Relaxed structures: Sn2GeSi7

The amount of B in Sn2GeSi7 was varied, by putting it in place of one Si atom (site 4 of 7) in cells of 40, 20 and 10 atoms. In each cell the atoms and the lattice relaxed.

B substituting for Si (site 4 of 7) in Sn2GeSi7 (Cm), 3.57% B, relaxed in PBE (Quantum ESPRESSO):
40
Lattice="-1.5576 7.9724 5.4979 1.5576 7.9707 -5.4954 -10.428 -1.9929 0.0239" pbc="T T T"
Si -3.37 7.972 -3.772
Si -5.369 4.026 -3.182
B -5.344 7.973 -3.224
Sn 0.699 7.977 -2.765
Sn 0.741 3.963 -2.711
Ge -1.766 3.967 -1.851
Ge -1.808 7.97 -1.898
Ge -1.775 11.979 -1.864
Sn -5.68 6.186 -1.782
Sn -5.672 9.758 -1.78
Sn -5.693 2.018 -1.598
Si -8.077 6 -0.746
Si -8.061 9.948 -0.736
Si -8.093 1.949 -0.639
Si -1.965 5.989 -0.483
Si -1.969 9.96 -0.493
Si -1.937 1.977 -0.434
Si -1.985 13.96 -0.444
Si -4.161 5.999 0.374
Si -4.159 9.947 0.377
Si -4.135 1.948 0.492
Si -8.469 4.002 0.523
Si -8.492 7.973 0.534
Si -8.47 11.941 0.532
Si -4.164 13.992 0.491
Si -8.304 0.001 0.768
Si -10.657 0.001 1.241
Si -10.733 4 1.225
Si -10.75 7.975 1.221
Si -10.734 11.937 1.241
Si -4.685 3.999 1.612
Si -4.667 7.971 1.64
Si -4.682 11.942 1.623
Si -6.929 3.945 2.307
Si -6.926 7.972 2.311
Sn -0.834 3.986 2.743
Sn -0.811 7.985 2.772
Ge -3.306 7.972 3.65
Sn -7.266 5.95 3.892
Si -9.661 6.023 4.857

B substituting for Si (site 4 of 7) in Sn2GeSi7 (Cm), 7.14% B, relaxed in PBE (Quantum ESPRESSO):
20
Lattice="-1.5215 3.9881 5.4329 1.5369 3.9801 -5.4226 -10.3383 -2.012 -0.0061" pbc="T T T"
Si -3.345 3.975 -3.776
B -5.301 3.973 -3.195
Sn 0.706 3.982 -2.683
Ge -1.818 3.975 -1.866
Sn -5.613 2.173 -1.76
Si -7.987 1.951 -0.691
Si -1.974 5.969 -0.464
Si -1.915 1.986 -0.436
Si -4.137 1.962 0.411
Si -4.167 5.997 0.409
Si -8.391 3.968 0.508
Si -8.186 -0.017 0.696
Si -10.537 -0.024 1.201
Si -10.652 3.968 1.189
Si -4.627 3.979 1.601
Si -6.871 3.976 2.301
Sn -0.775 3.981 2.742
Ge -3.27 3.987 3.598
Sn -7.151 1.785 3.658
Si -9.504 2.008 4.746

B substituting for Si (site 4 of 7) in Sn2GeSi7 (Cm), 14.3% B, relaxed in PBE (Quantum ESPRESSO):
10
Lattice="0 3.8481 0 -1.5415 0 5.4444 10.2429 -1.924 -0.0459" pbc="T T T"
Si 6.066 0 0.362
Si 2.14 1.924 0.68
Si -0.2 1.924 1.169
Si 5.379 1.924 1.615
B 3.453 1.924 2.217
Sn 9.405 1.924 2.772
Sn 3.169 0 3.536
Ge 6.88 1.924 3.531
Si 0.857 0 4.758
Si 6.743 0 4.992
